Cubic Ag4Ta3NbO12 from first principles

This crystal was built from AgTaO3 (Pm-3m) by replacing 25% of the Ta by Nb in an ordered pattern.

Method
HSE06: hybrid DFT (our DFT code), gave the structure
G0W0@r2SCAN: many-body GW (VASP), at the HSE06 geometry
r2SCAN: meta-GGA DFT (our DFT code), relaxed for itself

Computing times, on virtual CPUs of a shared Intel Xeon server
Method | k-points | One run
HSE06 (our DFT code) | 4×4×4 | 2.7 min on 4 CPUs
r2SCAN (our DFT code) | 4×4×4 | 72 s on 1 CPU
MS1 (VASP) | 4×4×4 | not given
r2SCAN+rVV10 (our DFT code) | 4×4×4 | 49 s on 1 CPU
DD-r2SCANH+SOC (our DFT code) | 2×2×2 | 2.5 min on 12 CPUs
G0W0@r2SCAN (VASP) | 2×2×2 | not given
One run is the wall time to compute the 20-atom cell from scratch, at fixed geometry with those k-points, plus any analysis of its bands, orbitals and charges, which differs between methods. One run of DD-r2SCANH+SOC (our DFT code) leaves out the run for its permittivity.

A machine-learned potential finds that this structure, once disturbed, distorts and gains at least 16 meV per atom. The G0W0@r2SCAN gap is rough, as its basis and k-mesh aren't fully converged.

Structure
The crystal is cubic (Im-3m). Its primitive cell in fractional coordinates:
a, b, c = 6.851, 6.851, 6.851 Å; α, β, γ = 109.47°, 109.47°, 109.47°
O 0.2497 0 0.2497
O 0.25 0.5 0.75
O 0.7503 0 0.7503
O 0.75 0.5 0.25
O 0.2497 0.2497 0
O 0.25 0.75 0.5
O 0.75 0.25 0.5
O 0.7503 0.7503 0
O 0 0.7503 0.7503
O 0 0.2497 0.2497
O 0.5 0.75 0.25
O 0.5 0.25 0.75
Ag 0.5 0 0
Ag 0.5 0.5 0.5
Ag 0 0 0.5
Ag 0 0.5 0
Nb 0 0 0
Ta 0 0.5 0.5
Ta 0.5 0 0.5
Ta 0.5 0.5 0

Properties
Property | Method and value
Band gap (eV) | HSE06 gives 3.27, G0W0@r2SCAN gives 2.84, r2SCAN gives 2.29
Formation energy (eV/atom) | HSE06 gives −2.040, r2SCAN gives −2.173
Volume per atom (Å³) | HSE06 gives 12.38, r2SCAN gives 12.41
Harmonic-mean electron mass (m_e) | r2SCAN gives 0.439

Local-orbital PBEsol in the program CP2K disagrees on the harmonic-mean electron mass, giving 0.324 m_e. PBEsol in our DFT code disagrees on the harmonic-mean electron mass, giving 0.326 m_e.

Stability
At 0 K, PBEsol in our DFT code finds it unstable, with imaginary vibration at the zone centre (down to 159i cm⁻¹).